Computed properties of HfRhAs (F-43m)

HfRhAs was derived from TiRhAs (F-43m) by replacing Ti by Hf.

r2SCAN: meta-GGA DFT (VASP), gave the structure
HSE06: hybrid DFT (VASP), at the r2SCAN geometry

Computing times, on virtual CPUs of a shared Intel Xeon server
Method | k-points | One run
r2SCAN (VASP) | 8×8×8 | not given
mBEEF (VASP) | 8×8×8 | not given
MS2 (GPAW) | 8×8×8 | 67 s on 2 CPUs
HSE06 (VASP) | 5×5×5 | not given
M08-HX (VASP) | 5×5×5 | not given
RPA@r2SCAN (VASP) | n/a | not given
One run is the wall time to compute the 3-atom cell from scratch, at fixed geometry with those k-points, plus any analysis of its bands, orbitals and charges, which differs between methods. The RPA's time for a cell covers about twenty starts of its program, on the primitive cell and several k-meshes, which count as one run.

A mobility here is the drift mobility that phonons alone allow, with no impurities, defects or alloy disorder; a Hall mobility can be 0.6 to 2 times that. It is from the Boltzmann equation at the r2SCAN geometry, with bands fitted to a separate HSE06 run and spin–orbit coupling added. The phonons and couplings are PBEsol's, as the program for them takes no meta-GGA. The phonons are adjusted to match the speeds of sound and zone-centre vibrations of r2SCAN (VASP), and PBEsol's permittivity is lowered by a rule tuned to measured ones. In tests with r2SCAN the mobility was 0.7 to 1.2 times the highest measured one for the purest crystals (Si, Ge, GaAs and InP). Across 33 crystals this ratio was typically 1.3, as it was with PBEsol, and between 0.8 and 5 in four cases out of five. A change of under about 10% can be numerical.

Property | r2SCAN | HSE06
Band gap (eV) | 0.69 | 1.05
Formation energy (eV/atom) | −1.092 | n/a
Volume per atom (Å³) | 18.33 | n/a
Electron mobility at 300 K (mean over directions), in cm²/(V s) | 416 | n/a

In r2SCAN the gap is direct; the valence edge is mainly Hf d; the conduction edge is mainly As s and Hf s. In VASP, PBEsol gives a band gap of 0.45 eV (while in Quantum ESPRESSO it gives 0.36 eV). M08-HX typically makes a semiconductor's gap 2.1 eV too wide. The hybrid M08-HX in the program VASP disagrees on the band gap, giving 3.25 eV. All-electron LDA+SOC in the program Elk disagrees on the band gap, giving 0.24 eV.

At 0 K, r2SCAN finds no imaginary vibration at the zone centre. The RPA's numerical error is about 5 meV per atom in a crystal with a clear gap and 15 in one without, or at times three times that, so it doesn't resolve smaller differences. In RPA@r2SCAN (VASP), at the r2SCAN geometry, this crystal's formation energy from the elements is −1.008 eV/atom.

Cubic, F-43m (No. 216), with a = 6.036 Å
Hf 4a (0, 0, 0)
As 4b (0, 0, 1/2)
Rh 4c (1/4, 1/4, 1/4)